Crystal record: CaCu2GeSi (I4mm)

This crystal was modelled from CaAg2GeSi (I4mm) by replacing Ag by Cu.

How was it computed?
The geometry is from r2SCAN (our DFT code, 500 eV cutoff) under symmetry constraints. Values from PBEsol (our DFT code) follow a separate relaxation.

Computing times, on virtual CPUs of a shared AMD EPYC server
Method | k-points | One run
r2SCAN (our DFT code) | 9×9×9 | 61 s on 1 CPU
PBEsol (our DFT code) | 9×9×9 | 28 s on 1 CPU
r2SCAN+D3(BJ)-ATM (our DFT code) | 9×9×9 | 28 s on 1 CPU
OFR2 (VASP) | 9×9×9 | not given
HSE06 (our DFT code) | 7×7×7 | 53 s on 4 CPUs
HSE12+SOC (our DFT code) | 7×7×7 | 2.3 min on 12 CPUs
One run is the wall time to compute the 5-atom cell from scratch, at fixed geometry with those k-points, plus any analysis of its bands, orbitals and charges, which differs between methods.

The plasma energy is the unscreened one, from the bands' slopes on the Fermi surface, which was sampled on a fine grid of its own, and not on the k-mesh. It is not the plasmon's energy, which is shifted by transitions between bands. Among metals that have been measured, Drude fits to optical data mostly come within 10% of such values for simple and noble metals. They are up to about 40% lower for transition metals and their compounds, and lower still for strongly correlated ones. The mean over directions is a root mean square. The resistivity is only the part that phonons cause in a perfect, ordered crystal, by the Boltzmann equation with harmonic phonons and no thermal expansion. In tests, half of 74 compounds measured 1.1 to 2 times r2SCAN's value, or 1.2 to 2.1 times PBEsol's, in part from their defects. A quarter measured more, carbides often several times as much, and a few about a third less than was computed. The mean over directions is the inverse of the mean conductivity, and is near a polycrystal's value.

Where are the atoms?
The crystal is tetragonal (I4mm). Its primitive cell in fractional coordinates:
a, b, c = 4.077, 4.077, 5.772 Å; α, β, γ = 110.68°, 69.32°, 90°
Si 0.624 0.376 0.7519
Ca 0.9997 0.0003 0.0007
Ge 0.3807 0.6193 0.2386
Cu 0.7452 0.7548 0.5097
Cu 0.2452 0.2548 0.5097

What does the calculation predict?
Property | r2SCAN | PBEsol
Formation energy (eV/atom) | −0.424 | −0.436
Volume per atom (Å³) | 16.62 | 16.30
Resistivity from phonons at 300 K (mean over directions), in μΩ cm | 9.2 | 9.0
Drude plasma energy (mean over directions), in eV | 5.94 | 5.96

It has no band gap in r2SCAN. It has none in HSE06 or HSE12+SOC either. BLYP in the program VASP disagrees on the volume per atom, giving 18.09 Å³.

What is known of its stability?
At 0 K, r2SCAN finds no imaginary vibration in a supercell of 135 atoms.